Relaxed structures: SiSe2

Biaxial strain was applied to SiSe2 in the (001) plane. Positive strain is tensile. The atoms and the rest of the lattice relaxed, so that the only stress is the imposed one.

SiSe2 (I-42d), relaxed in WC (GPAW):
{"group": "I-42d", "cell": {"a": 5.781, "c": 9.091}, "sites": [["Se", "8d", 0.2377, 0.75, 0.125], ["Si", "4a", 0, 0, 0]]}

SiSe2 (I-42d), relaxed in OFR2 (VASP):
{"group": "I-42d", "cell": {"a": 5.802, "c": 9.126}, "sites": [["Se", "8d", 0.2338, 0.75, 0.125], ["Si", "4a", 0, 0, 0]]}

SiSe2 (I-42d), +1.2% biaxial strain in the (001) plane, relaxed in r2SCAN (VASP):
{"group": "I-42d", "cell": {"a": 5.957, "c": 9.033}, "sites": [["Se", "8d", 0.2222, 0.75, 0.125], ["Si", "4a", 0, 0, 0]]}

SiSe2 (I-42d), +1.2% biaxial strain in the (001) plane, relaxed in PBEsol (VASP):
{"group": "I-42d", "cell": {"a": 5.868, "c": 8.953}, "sites": [["Se", "8d", 0.2324, 0.75, 0.125], ["Si", "4a", 0, 0, 0]]}

SiSe2 (I-42d), +1.2% biaxial strain in the (001) plane, relaxed in WC (GPAW):
{"group": "I-42d", "cell": {"a": 5.851, "c": 8.963}, "sites": [["Se", "8d", 0.234, 0.75, 0.125], ["Si", "4a", 0, 0, 0]]}

SiSe2 (I-42d), +1.2% biaxial strain in the (001) plane, relaxed in OFR2 (VASP):
{"group": "I-42d", "cell": {"a": 5.872, "c": 9.001}, "sites": [["Se", "8d", 0.2303, 0.75, 0.125], ["Si", "4a", 0, 0, 0]]}

SiSe2 (I-42d), +2.4% biaxial strain in the (001) plane, relaxed in r2SCAN (VASP):
{"group": "I-42d", "cell": {"a": 6.028, "c": 8.921}, "sites": [["Se", "8d", 0.2185, 0.75, 0.125], ["Si", "4a", 0, 0, 0]]}

SiSe2 (I-42d), +2.4% biaxial strain in the (001) plane, relaxed in PBEsol (VASP):
{"group": "I-42d", "cell": {"a": 5.938, "c": 8.836}, "sites": [["Se", "8d", 0.2287, 0.75, 0.125], ["Si", "4a", 0, 0, 0]]}

SiSe2 (I-42d), +2.4% biaxial strain in the (001) plane, relaxed in WC (GPAW):
{"group": "I-42d", "cell": {"a": 5.921, "c": 8.845}, "sites": [["Se", "8d", 0.2304, 0.75, 0.125], ["Si", "4a", 0, 0, 0]]}

SiSe2 (I-42d), +2.4% biaxial strain in the (001) plane, relaxed in OFR2 (VASP):
{"group": "I-42d", "cell": {"a": 5.941, "c": 8.882}, "sites": [["Se", "8d", 0.2267, 0.75, 0.125], ["Si", "4a", 0, 0, 0]]}

SiSe2 (I-42d), +3.6% biaxial strain in the (001) plane, relaxed in r2SCAN (VASP):
{"group": "I-42d", "cell": {"a": 6.098, "c": 8.816}, "sites": [["Se", "8d", 0.2149, 0.75, 0.125], ["Si", "4a", 0, 0, 0]]}

SiSe2 (I-42d), +3.6% biaxial strain in the (001) plane, relaxed in PBEsol (VASP):
{"group": "I-42d", "cell": {"a": 6.007, "c": 8.727}, "sites": [["Se", "8d", 0.225, 0.75, 0.125], ["Si", "4a", 0, 0, 0]]}

SiSe2 (I-42d), +3.6% biaxial strain in the (001) plane, relaxed in WC (GPAW):
{"group": "I-42d", "cell": {"a": 5.99, "c": 8.735}, "sites": [["Se", "8d", 0.2267, 0.75, 0.125], ["Si", "4a", 0, 0, 0]]}

SiSe2 (I-42d), +3.6% biaxial strain in the (001) plane, relaxed in OFR2 (VASP):
{"group": "I-42d", "cell": {"a": 6.011, "c": 8.77}, "sites": [["Se", "8d", 0.2231, 0.75, 0.125], ["Si", "4a", 0, 0, 0]]}

SiSe2 (I-42d), +3.6% biaxial strain in the (001) plane, other dimensions held, relaxed in r2SCAN (VASP):
{"group": "I-42d", "cell": {"a": 6.098, "c": 9.15}, "sites": [["Se", "8d", 0.2113, 0.75, 0.125], ["Si", "4a", 0, 0, 0]]}

SiSe2 (I-42d), +3.6% biaxial strain in the (001) plane, other dimensions held, relaxed in PBEsol (VASP):
{"group": "I-42d", "cell": {"a": 6.007, "c": 9.078}, "sites": [["Se", "8d", 0.221, 0.75, 0.125], ["Si", "4a", 0, 0, 0]]}

SiSe2 (I-42d), +3.6% biaxial strain in the (001) plane, other dimensions held, relaxed in WC (GPAW):
{"group": "I-42d", "cell": {"a": 5.99, "c": 9.089}, "sites": [["Se", "8d", 0.2226, 0.75, 0.125], ["Si", "4a", 0, 0, 0]]}

SiSe2 (I-42d), +3.6% biaxial strain in the (001) plane, other dimensions held, relaxed in OFR2 (VASP):
{"group": "I-42d", "cell": {"a": 6.011, "c": 9.125}, "sites": [["Se", "8d", 0.2192, 0.75, 0.125], ["Si", "4a", 0, 0, 0]]}
